Relaxed structures: Pd

One point defect at a time was put into pure Pd: Pd vacancy (site 1 of 2); Pd interstitial. The perfect cell has 36 atoms. Its lattice was held, and the atoms relaxed.

A neutral Pd vacancy (site 1 of 2) in Pd (P63/mmc), 36-atom cell, relaxed in r2SCAN (VASP):
{"group": "P-3m1", "cell": {"a": 8.274, "c": 9.112}, "sites": [["Pd", "1b", 0, 0, 0.5], ["Pd", "2d", "1/3", "2/3", 0.4981], ["Pd", "2d", "1/3", "2/3", 0.9979], ["Pd", "6g", 0, 0.3271, 0], ["Pd", "6h", 0, 0.3327, 0.5], ["Pd", "6i", 0.1099, 0.2198, 0.2459], ["Pd", "6i", 0.1106, 0.5553, 0.2477], ["Pd", "6i", 0.222, 0.444, 0.7496]]}

A neutral Pd vacancy (site 1 of 2) in Pd (P63/mmc), 36-atom cell, relaxed in PBEsol (Quantum ESPRESSO):
{"group": "P-3m1", "cell": {"a": 8.21, "c": 9.029}, "sites": [["Pd", "1b", 0, 0, 0.5], ["Pd", "2d", "1/3", "2/3", 0.4988], ["Pd", "2d", "1/3", "2/3", 0.9986], ["Pd", "6g", 0, 0.3275, 0], ["Pd", "6h", 0, 0.3327, 0.5], ["Pd", "6i", 0.1099, 0.2199, 0.2461], ["Pd", "6i", 0.1106, 0.5553, 0.2481], ["Pd", "6i", 0.2219, 0.4439, 0.7501]]}
